Orthorhombic MnBSbO from first principles

This crystal was modelled from MnBAsO (Pmc21) by replacing As by Sb.

Method
Structure relaxed by PBEsol in our DFT code. Also run on that structure: r2SCAN (VASP).

Computing times, on virtual CPUs of a shared AMD EPYC server
Method | k-points | One run
PBEsol (our DFT code) | 7×5×4 | 2.4 min on 1 CPU
r2SCAN (VASP) | 7×5×4 | not given
HSE06 (VASP) | 4×3×2 | not given
PBEsol+DMFT (w2dynamics) | 12×8×4 | not given
One run is the wall time to compute the 16-atom cell from scratch, at fixed geometry with those k-points, plus any analysis of its bands, orbitals and charges, which differs between methods. DMFT's k-points and times are for primitive cells, which can have fewer atoms, and one run covers its bands and all the iterations of its loop.

A machine-learned potential finds that this structure, once disturbed, distorts and gains at least 119 meV per atom. The formation energy's elemental references include antiferromagnetic fcc Mn. The density of states is a broadened average over interpolated bands, and can be 20% or more from the value at the Fermi level itself. Bulk MnBSbO was computed with one antiparallel order, which can lower its symmetry. At its relaxed geometry under PBEsol, the parallel order ends about 285 meV per magnetic atom higher, and no other order was tried.

Properties
Formation energy (eV/atom): PBEsol gives −0.495
Volume per atom (Å³): PBEsol gives 15.72
Density of states within 0.4 eV of E_F (states/eV per atom): PBEsol gives 0.41, r2SCAN gives 0.27

It has no band gap in PBEsol. The hybrid HSE06 in our DFT code has no result, as its relaxation didn't settle in 14 steps. The hybrid HISS in our DFT code has no result, as its relaxation didn't settle in 14 steps. Dynamical mean-field theory (PBEsol+DMFT in w2dynamics; U = 6.8 eV and J = 0.76 eV on Mn d; a static U of 8 eV on O p and 2 eV on Sb p) describes the paramagnet at 600 K. Such results depend on U and J, and some true Mott insulators stay metals. The paramagnet is a bad metal with frozen moments, and no quasiparticles at the Fermi level. It has unscreened d moments of up to 4.5 μB.

Structure
data_MnBSbO
_symmetry_space_group_name_H-M 'Pmc21'
_symmetry_Int_Tables_number 26
_cell_length_a 3.204
_cell_length_b 8.944
_cell_length_c 4.39
_cell_angle_alpha 90
_cell_angle_beta 90
_cell_angle_gamma 90
loop_
_atom_site_label
_atom_site_fract_x
_atom_site_fract_y
_atom_site_fract_z
B1 0.5 0.4265 0.3965
O1 0.5 0.4509 0.086
Mn1 0 0.0651 0.0013
Sb1 0 0.2313 0.5086